Relaxed structures: LiO2Cl

Hydrostatic pressure was applied to LiO2Cl. The atoms and the lattice relaxed at each pressure.

LiO2Cl (Cmcm), relaxed in HSE06+D3 (VASP) (doubtful: two programs disagree under rVV10):
{"group": "Cmcm", "cell": {"a": 5.137, "b": 7.16, "c": 6.056}, "sites": [["Cl", "4c", 0, 0.3809, 0.25], ["Li", "4a", 0, 0, 0], ["O", "8g", 0.2467, 0.496, 0.75]]}

LiO2Cl (Cmcm), relaxed in rVV10 (our DFT code) (doubtful: two programs disagree under rVV10):
{"group": "Cmcm", "cell": {"a": 5.236, "b": 6.977, "c": 6.094}, "sites": [["Cl", "4c", 0, 0.3975, 0.25], ["Li", "4a", 0, 0, 0], ["O", "8g", 0.2478, 0.0276, 0.25]]}

LiO2Cl (Cmcm), relaxed in r2SCAN+D3(BJ) (our DFT code) (doubtful: two programs disagree under rVV10):
{"group": "Cmcm", "cell": {"a": 5.177, "b": 6.956, "c": 6.017}, "sites": [["Cl", "4c", 0, 0.3892, 0.25], ["Li", "4a", 0, 0, 0], ["O", "8g", 0.2485, 0.4823, 0.75]]}

LiO2Cl (Cmcm), relaxed in LDA (VASP) (doubtful: it relaxed to a cell whose proportions differ from the given one's by over 8%):
{"group": "Cmcm", "cell": {"a": 5.144, "b": 6.574, "c": 5.857}, "sites": [["Cl", "4c", 0, 0.4093, 0.25], ["Li", "4a", 0, 0, 0], ["O", "8g", 0.2499, 0.0459, 0.25]]}

LiO2Cl (Cmcm), relaxed in BEEF-vdW (VASP):
{"group": "Cmcm", "cell": {"a": 5.213, "b": 7.744, "c": 6.219}, "sites": [["Cl", "4c", 0, 0.3854, 0.25], ["Li", "4a", 0, 0, 0], ["O", "8g", 0.249, 0.0003, 0.25]]}

LiO2Cl (Cmcm), relaxed in r2SCAN+rVV10 (VASP):
{"group": "Cmcm", "cell": {"a": 5.186, "b": 6.866, "c": 5.997}, "sites": [["Cl", "4c", 0, 0.3931, 0.25], ["Li", "4a", 0, 0, 0], ["O", "8g", 0.2481, 0.4764, 0.75]]}

LiO2Cl (Cmcm), relaxed in rev-vdW-DF2 (CP2K):
{"group": "Cmcm", "cell": {"a": 5.288, "b": 6.961, "c": 6.162}, "sites": [["Cl", "4c", 0, 0.4127, 0.25], ["Li", "4a", 0, 0, 0], ["O", "8g", 0.246, 0.0446, 0.25]]}

LiO2Cl (Cmcm), at 1 GPa, relaxed in HSE06+D3 (VASP):
{"group": "Cmcm", "cell": {"a": 5.131, "b": 6.91, "c": 5.985}, "sites": [["Cl", "4c", 0, 0.3811, 0.25], ["Li", "4a", 0, 0, 0], ["O", "8g", 0.2463, 0.491, 0.75]]}

LiO2Cl (Cmcm), at 1 GPa, relaxed in rVV10 (our DFT code):
{"group": "Cmcm", "cell": {"a": 5.231, "b": 6.796, "c": 6.015}, "sites": [["Cl", "4c", 0, 0.4031, 0.25], ["Li", "4a", 0, 0, 0], ["O", "8g", 0.2481, 0.0372, 0.25]]}

LiO2Cl (Cmcm), at 1 GPa, relaxed in r2SCAN+D3(BJ) (our DFT code):
{"group": "Cmcm", "cell": {"a": 5.171, "b": 6.777, "c": 5.949}, "sites": [["Cl", "4c", 0, 0.3915, 0.25], ["Li", "4a", 0, 0, 0], ["O", "8g", 0.2481, 0.4762, 0.75]]}

LiO2Cl (Cmcm), at 1 GPa, relaxed in LDA (VASP):
{"group": "Cmcm", "cell": {"a": 5.14, "b": 6.439, "c": 5.782}, "sites": [["Cl", "4c", 0, 0.4155, 0.25], ["Li", "4a", 0, 0, 0], ["O", "8g", 0.2498, 0.4447, 0.75]]}

LiO2Cl (Cmcm), at 1 GPa, relaxed in BEEF-vdW (VASP):
{"group": "Cmcm", "cell": {"a": 5.201, "b": 7.408, "c": 6.145}, "sites": [["Cl", "4c", 0, 0.3835, 0.25], ["Li", "4a", 0, 0, 0], ["O", "8g", 0.2493, 0.0039, 0.25]]}

LiO2Cl (Cmcm), at 1 GPa, relaxed in r2SCAN+rVV10 (VASP):
{"group": "Cmcm", "cell": {"a": 5.183, "b": 6.695, "c": 5.926}, "sites": [["Cl", "4c", 0, 0.3987, 0.25], ["Li", "4a", 0, 0, 0], ["O", "8g", 0.2477, 0.467, 0.75]]}

LiO2Cl (Cmcm), at 1 GPa, relaxed in rev-vdW-DF2 (CP2K):
{"group": "Cmcm", "cell": {"a": 5.283, "b": 6.758, "c": 6.06}, "sites": [["Cl", "4c", 0, 0.4187, 0.25], ["Li", "4a", 0, 0, 0], ["O", "8g", 0.2466, 0.0553, 0.25]]}

LiO2Cl (Cmcm), at 2 GPa, relaxed in HSE06+D3 (VASP):
{"group": "Cmcm", "cell": {"a": 5.126, "b": 6.746, "c": 5.925}, "sites": [["Cl", "4c", 0, 0.3823, 0.25], ["Li", "4a", 0, 0, 0], ["O", "8g", 0.2459, 0.4864, 0.75]]}

LiO2Cl (Cmcm), at 2 GPa, relaxed in rVV10 (our DFT code):
{"group": "Cmcm", "cell": {"a": 5.224, "b": 6.666, "c": 5.945}, "sites": [["Cl", "4c", 0, 0.4077, 0.25], ["Li", "4a", 0, 0, 0], ["O", "8g", 0.2484, 0.0448, 0.25]]}

LiO2Cl (Cmcm), at 2 GPa, relaxed in r2SCAN+D3(BJ) (our DFT code):
{"group": "Cmcm", "cell": {"a": 5.167, "b": 6.641, "c": 5.887}, "sites": [["Cl", "4c", 0, 0.3955, 0.25], ["Li", "4a", 0, 0, 0], ["O", "8g", 0.2479, 0.4692, 0.75]]}

LiO2Cl (Cmcm), at 2 GPa, relaxed in LDA (VASP):
{"group": "Cmcm", "cell": {"a": 5.135, "b": 6.341, "c": 5.716}, "sites": [["Cl", "4c", 0, 0.4203, 0.25], ["Li", "4a", 0, 0, 0], ["O", "8g", 0.2496, 0.4373, 0.75]]}

LiO2Cl (Cmcm), at 2 GPa, relaxed in BEEF-vdW (VASP):
{"group": "Cmcm", "cell": {"a": 5.191, "b": 7.161, "c": 6.08}, "sites": [["Cl", "4c", 0, 0.3826, 0.25], ["Li", "4a", 0, 0, 0], ["O", "8g", 0.2496, 0.0075, 0.25]]}

LiO2Cl (Cmcm), at 2 GPa, relaxed in r2SCAN+rVV10 (VASP):
{"group": "Cmcm", "cell": {"a": 5.179, "b": 6.569, "c": 5.861}, "sites": [["Cl", "4c", 0, 0.404, 0.25], ["Li", "4a", 0, 0, 0], ["O", "8g", 0.2475, 0.4587, 0.75]]}

LiO2Cl (Cmcm), at 2 GPa, relaxed in rev-vdW-DF2 (CP2K):
{"group": "Cmcm", "cell": {"a": 5.274, "b": 6.606, "c": 5.971}, "sites": [["Cl", "4c", 0, 0.426, 0.25], ["Li", "4a", 0, 0, 0], ["O", "8g", 0.2468, 0.0664, 0.25]]}

LiO2Cl (Cmcm), at 3 GPa, relaxed in HSE06+D3 (VASP):
{"group": "Cmcm", "cell": {"a": 5.122, "b": 6.616, "c": 5.87}, "sites": [["Cl", "4c", 0, 0.3852, 0.25], ["Li", "4a", 0, 0, 0], ["O", "8g", 0.2457, 0.4806, 0.75]]}

LiO2Cl (Cmcm), at 3 GPa, relaxed in rVV10 (our DFT code):
{"group": "Cmcm", "cell": {"a": 5.218, "b": 6.561, "c": 5.882}, "sites": [["Cl", "4c", 0, 0.4122, 0.25], ["Li", "4a", 0, 0, 0], ["O", "8g", 0.2485, 0.0518, 0.25]]}

LiO2Cl (Cmcm), at 3 GPa, relaxed in r2SCAN+D3(BJ) (our DFT code):
{"group": "Cmcm", "cell": {"a": 5.164, "b": 6.529, "c": 5.827}, "sites": [["Cl", "4c", 0, 0.4009, 0.25], ["Li", "4a", 0, 0, 0], ["O", "8g", 0.2477, 0.4612, 0.75]]}

LiO2Cl (Cmcm), at 3 GPa, relaxed in LDA (VASP):
{"group": "Cmcm", "cell": {"a": 5.13, "b": 6.258, "c": 5.657}, "sites": [["Cl", "4c", 0, 0.4242, 0.25], ["Li", "4a", 0, 0, 0], ["O", "8g", 0.2494, 0.4311, 0.75]]}

LiO2Cl (Cmcm), at 3 GPa, relaxed in BEEF-vdW (VASP):
{"group": "Cmcm", "cell": {"a": 5.182, "b": 6.978, "c": 6.017}, "sites": [["Cl", "4c", 0, 0.3821, 0.25], ["Li", "4a", 0, 0, 0], ["O", "8g", 0.2499, 0.0105, 0.25]]}

LiO2Cl (Cmcm), at 3 GPa, relaxed in r2SCAN+rVV10 (VASP):
{"group": "Cmcm", "cell": {"a": 5.175, "b": 6.465, "c": 5.8}, "sites": [["Cl", "4c", 0, 0.4095, 0.25], ["Li", "4a", 0, 0, 0], ["O", "8g", 0.2473, 0.4508, 0.75]]}

LiO2Cl (Cmcm), at 3 GPa, relaxed in rev-vdW-DF2 (CP2K):
{"group": "Cmcm", "cell": {"a": 5.266, "b": 6.503, "c": 5.9}, "sites": [["Cl", "4c", 0, 0.4281, 0.25], ["Li", "4a", 0, 0, 0], ["O", "8g", 0.2473, 0.0712, 0.25]]}
